Computed properties of Si4C3Sn (R3m)

The starting structure is that of Si (Fd-3m), with 1/8 of the Si replaced by Sn and 3/8 of the Si replaced by C in one ordered arrangement.

VASP relaxed the cell in r2SCAN, with PBE PAW potentials (C, Si, Sn_d), a 520 eV cutoff, Gaussian smearing of 0.1 eV. A copy was also relaxed with PBEsol (VASP) and the machine-learned potential PET-OMat-S.

Computing times, on virtual CPUs of a shared AMD EPYC server
Method | k-points | One run
r2SCAN (VASP) | 13×13×13 | 6 min on 2 CPUs
PBEsol (VASP) | 13×13×13 | 3.9 min on 1 CPU
PET-OMat-S | n/a | under 1 s on 1 CPU
One run is the wall time to compute the 8-atom cell from scratch, at fixed geometry with those k-points, plus any analysis of its bands, orbitals and charges, which differs between methods.

The formation energy's elemental references include diamond-cubic C. The hardness isn't simulated, but is estimated as 0.151 times the shear modulus, by Teter's empirical rule. In tests on known covalent crystals, that was typically within 20% of the measured hardness, and at times 50% off. It leaves out the hardening of real samples by alloying, dopants and other defects.

Property | Method and value
Formation energy (eV/atom) | r2SCAN gives 0.315, PBEsol gives 0.332, PET-OMat-S gives 0.335
Volume per atom (Å³) | r2SCAN gives 13.83, PBEsol gives 13.67, PET-OMat-S gives 14.01
Bulk modulus (GPa) | PBEsol gives 143, PET-OMat-S gives 134
Vickers hardness estimate (GPa) | PBEsol gives 11.6, PET-OMat-S gives 13.3

It has no band gap in r2SCAN.

At 0 K, PBEsol finds no imaginary vibration at the zone centre. In r2SCAN it is unstable against its elements.

Trigonal, R3m (No. 160, hexagonal axes), with a = 3.354 Å, c = 34.065 Å
C 3a (0, 0, 0.6191), 3a (0, 0, 0.8805), 3a (0, 0, 0.3752)
Si 3a (0, 0, 0.9362), 3a (0, 0, 0.1972), 3a (0, 0, 0.4295), 3a (0, 0, 0.1285)
Sn 3a (0, 0, 0.6838)